Relaxed structures: SnO

A uniaxial stress strained a sheet of SnO along a shortest lattice vector. Positive strain is tensile. The atoms and the rest of the lattice relaxed, so that the only stress is the imposed one.

A sheet of SnO, -3% uniaxial strain along a shortest lattice vector, relaxed in r2SCAN (VASP):
4
Lattice="3.6638 0 0 0 3.8889 0 0 0 15.32" pbc="T T F"
Sn 0.916 2.917 6.484
O 0.916 0.972 7.601
O 2.748 2.917 7.719
Sn 2.748 0.972 8.836

A sheet of SnO, -3% uniaxial strain along a shortest lattice vector, relaxed in PBEsol (GPAW):
4
Lattice="3.6562 0 0 0 3.8881 0 0 0 15.32" pbc="T T F"
Sn 0.914 2.916 6.487
O 0.914 0.972 7.596
O 2.742 2.916 7.724
Sn 2.742 0.972 8.833

A sheet of SnO, -1.5% uniaxial strain along a shortest lattice vector, relaxed in r2SCAN (VASP):
4
Lattice="3.7205 0 0 0 3.8331 0 0 0 15.32" pbc="T T F"
Sn 0.93 2.875 6.483
O 0.93 0.958 7.631
O 2.79 2.875 7.689
Sn 2.79 0.958 8.837

A sheet of SnO, -1.5% uniaxial strain along a shortest lattice vector, relaxed in PBEsol (GPAW):
4
Lattice="3.7127 0 0 0 3.8293 0 0 0 15.32" pbc="T T F"
Sn 0.928 2.872 6.486
O 0.928 0.957 7.628
O 2.785 2.872 7.692
Sn 2.785 0.957 8.834

A sheet of SnO, +1.5% uniaxial strain along a shortest lattice vector, relaxed in r2SCAN (VASP):
4
Lattice="3.8338 0 0 0 3.7212 0 0 0 15.32" pbc="T T F"
Sn 0.958 2.791 6.483
O 2.875 2.791 7.63
O 0.958 0.93 7.69
Sn 2.875 0.93 8.837

A sheet of SnO, +1.5% uniaxial strain along a shortest lattice vector, relaxed in PBEsol (GPAW):
4
Lattice="3.8258 0 0 0 3.7089 0 0 0 15.32" pbc="T T F"
Sn 0.956 2.782 6.484
O 2.869 2.782 7.628
O 0.956 0.927 7.692
Sn 2.869 0.927 8.836

A sheet of SnO, +3% uniaxial strain along a shortest lattice vector, relaxed in r2SCAN (VASP):
4
Lattice="3.8904 0 0 0 3.6674 0 0 0 15.32" pbc="T T F"
Sn 0.973 2.751 6.485
O 2.918 2.751 7.602
O 0.973 0.917 7.718
Sn 2.918 0.917 8.835

A sheet of SnO, +3% uniaxial strain along a shortest lattice vector, relaxed in PBEsol (GPAW):
4
Lattice="3.8824 0 0 0 3.6488 0 0 0 15.32" pbc="T T F"
Sn 0.971 2.737 6.485
O 2.912 2.737 7.595
O 0.971 0.912 7.725
Sn 2.912 0.912 8.835

A sheet of SnO, +3% uniaxial strain along a shortest lattice vector, other dimensions held, relaxed in r2SCAN (VASP):
4
Lattice="3.8904 0 0 0 3.7771 0 0 0 15.32" pbc="T T F"
Sn 0.973 2.833 6.501
O 2.918 2.833 7.632
O 0.973 0.944 7.688
Sn 2.918 0.944 8.819

A sheet of SnO, +3% uniaxial strain along a shortest lattice vector, other dimensions held, relaxed in PBEsol (GPAW):
4
Lattice="3.8824 0 0 0 3.7693 0 0 0 15.32" pbc="T T F"
Sn 0.971 2.827 6.504
O 2.912 2.827 7.631
O 0.971 0.942 7.689
Sn 2.912 0.942 8.816
